Relaxed structures: Ge2N2O

The amount of P in Ge2N2O was varied, by putting it in place of one N atom in cells of 60, 40 and 20 atoms. In each cell the atoms and the lattice relaxed.

P substituting for N in Ge2N2O (Cmc21), 4.17% P, relaxed in PBEsol:
60
Lattice="9.3545 0.058 -0.0496 -4.7313 -8.7331 0.029 0.0546 0.005 -10.3185" pbc="T T T"
Ge -1.604 -4.913 -10.294
Ge 1.657 -4.896 -10.308
Ge 3.044 -1.984 -10.309
Ge 6.311 -1.966 -10.341
Ge 3.024 -7.812 -10.244
Ge -3.138 -7.786 -10.127
O 4.68 -1.469 -9.885
O 0.026 -4.401 -9.841
N 6.633 -3.606 -9.579
N 7.415 -0.727 -9.554
O 4.59 -7.358 -9.535
N -1.954 -6.538 -9.478
N 1.907 -6.541 -9.529
N 2.75 -3.633 -9.539
N 1.976 -0.73 -9.503
Ge 6.342 -3.742 -7.776
Ge 7.763 -0.854 -7.759
Ge -1.611 -6.69 -7.688
Ge 1.649 -6.677 -7.72
Ge 3.074 -3.789 -7.743
Ge 1.687 -0.887 -7.703
O 0.024 -7.189 -7.261
O 4.719 -4.28 -7.33
O 0.05 -1.402 -7.272
N -1.903 -5.036 -6.95
N 2.78 -2.16 -6.958
N 6.667 -2.111 -6.985
N -2.688 -7.976 -6.926
N 2.715 -7.957 -6.947
N 1.997 -5.049 -6.942
Ge 3.058 -7.795 -5.161
Ge -1.59 -4.88 -5.161
Ge 3.087 -2.012 -5.165
Ge 6.349 -1.948 -5.191
Ge -2.99 -7.825 -5.131
Ge 1.68 -4.894 -5.143
O 4.706 -7.254 -4.804
O 0.046 -4.369 -4.726
O 4.71 -1.464 -4.746
N -1.846 -6.541 -4.429
N 1.995 -6.526 -4.351
N 2.768 -3.636 -4.36
N 6.659 -3.584 -4.407
N 1.964 -0.772 -4.421
N 7.41 -0.671 -4.392
Ge 1.681 -6.696 -2.558
Ge -1.563 -6.624 -2.609
Ge 3.065 -3.787 -2.56
Ge 6.336 -3.727 -2.609
Ge 1.52 -1.009 -2.644
Ge 7.699 -0.893 -2.596
O -0.08 -1.719 -2.295
O 4.714 -4.292 -2.157
O 0.032 -7.216 -2.125
P -3.524 -7.581 -2.008
N 2.769 -7.968 -1.755
N 1.975 -5.057 -1.779
N -1.828 -4.967 -1.803
N 2.709 -2.142 -1.797
N 6.522 -2.073 -1.831

P substituting for N in Ge2N2O (Cmc21), 6.25% P, relaxed in PBEsol:
40
Lattice="-0.0152 -5.8084 -5.1836 0.0897 5.8019 -5.1763 9.3453 0.0846 -0.0676" pbc="T T T"
N 7.47 -0.765 -9.557
N 2.037 -0.679 -9.587
Ge 7.809 -0.894 -7.761
Ge 1.751 -0.809 -7.784
Ge 6.379 2.014 -7.762
Ge 3.127 2.106 -7.777
O 0.142 -1.399 -7.305
O 4.735 1.542 -7.33
N 2.957 -2.001 -7.068
N 6.759 -2.187 -6.961
N 7.416 0.718 -6.972
N 2.003 0.851 -7.033
N 6.699 3.639 -6.963
Ge 3.103 -1.964 -5.238
Ge 6.36 -1.992 -5.18
Ge 7.768 0.903 -5.188
Ge 1.725 0.956 -5.231
Ge 6.391 3.797 -5.162
Ge 3.128 3.902 -5.246
Ge 7.683 -4.916 -5.118
Ge 1.531 -4.814 -5.064
O 4.728 -1.473 -4.753
O 0.062 1.412 -4.803
O 4.767 4.369 -4.773
O 9.252 -4.413 -4.462
N 1.976 -0.72 -4.499
N 2.863 2.239 -4.52
N 2.701 -3.561 -4.396
N 6.569 -3.644 -4.393
N 7.421 -0.715 -4.381
N 6.699 2.162 -4.371
Ge 1.54 -0.931 -2.711
Ge 3.165 2.151 -2.699
Ge 7.716 -0.936 -2.583
Ge 6.408 2.001 -2.571
O 9.331 -1.623 -2.374
O 4.737 1.518 -2.181
P 1.188 1.222 -2.081
N 2.771 -2.019 -1.875
N 7.468 0.711 -1.761

P substituting for N in Ge2N2O (Cmc21), 12.5% P, relaxed in HSE06:
20
Lattice="0.1013 5.8454 -0.0029 -4.8321 -3.0069 5.3086 4.5729 -2.8438 5.1653" pbc="T T T"
O -0.041 1.25 0.752
Ge 1.705 -0.869 2.629
Ge -1.577 -0.836 2.612
O 0.045 -1.358 3.012
N 2.008 0.762 3.426
N 2.842 3.678 3.426
N -1.92 0.798 3.452
Ge 2.96 -2.022 5.236
Ge 1.638 0.897 5.217
Ge -1.699 0.869 5.283
Ge -3.224 -2.03 5.473
O -0.028 1.321 5.58
N 1.856 -0.769 5.969
N 2.736 2.188 5.964
N -2.15 -0.708 6.156
N -2.668 2.169 6.152
Ge 1.452 -0.953 7.761
Ge -1.764 -0.969 7.929
O -0.149 -1.636 8.103
P 1.083 -4.672 8.435

P substituting for N in Ge2N2O (Cmc21), 12.5% P, relaxed in PBEsol:
20
Lattice="0.1041 5.8318 -0.0026 -4.8269 -3.002 5.3042 4.5578 -2.8344 5.1544" pbc="T T T"
O -0.04 1.304 0.785
Ge -1.579 -0.853 2.617
Ge 1.682 -0.876 2.616
O 0.038 -1.413 3.058
N -1.877 0.813 3.434
N 1.97 0.767 3.404
N 2.876 3.68 3.401
Ge 2.961 -2.01 5.226
Ge 1.627 0.9 5.205
Ge -1.686 0.871 5.272
Ge -3.231 -2.018 5.444
O -0.026 1.385 5.622
N 1.808 -0.782 5.944
N 2.77 2.167 5.94
N -2.113 -0.723 6.13
N -2.704 2.151 6.125
Ge 1.437 -0.942 7.755
Ge -1.752 -0.982 7.915
O -0.144 -1.692 8.134
P 1.008 -4.626 8.389

P substituting for N in Ge2N2O (Cmc21), 12.5% P, relaxed in r2SCAN:
20
Lattice="0.1042 5.8333 -0.0029 -4.8247 -3.0031 5.307 4.5589 -2.8353 5.1602" pbc="T T T"
O -0.042 1.28 0.768
Ge 1.692 -0.872 2.624
Ge -1.576 -0.844 2.614
O 0.041 -1.383 3.034
N -1.893 0.806 3.441
N 1.985 0.764 3.414
N 2.85 3.674 3.418
Ge 2.954 -2.015 5.233
Ge 1.63 0.899 5.208
Ge -1.69 0.87 5.276
Ge -3.225 -2.022 5.465
O -0.027 1.357 5.59
N 1.823 -0.776 5.955
N 2.754 2.173 5.951
N -2.126 -0.715 6.144
N -2.686 2.155 6.141
Ge 1.441 -0.948 7.757
Ge -1.757 -0.974 7.924
O -0.148 -1.66 8.12
P 1.056 -4.653 8.423
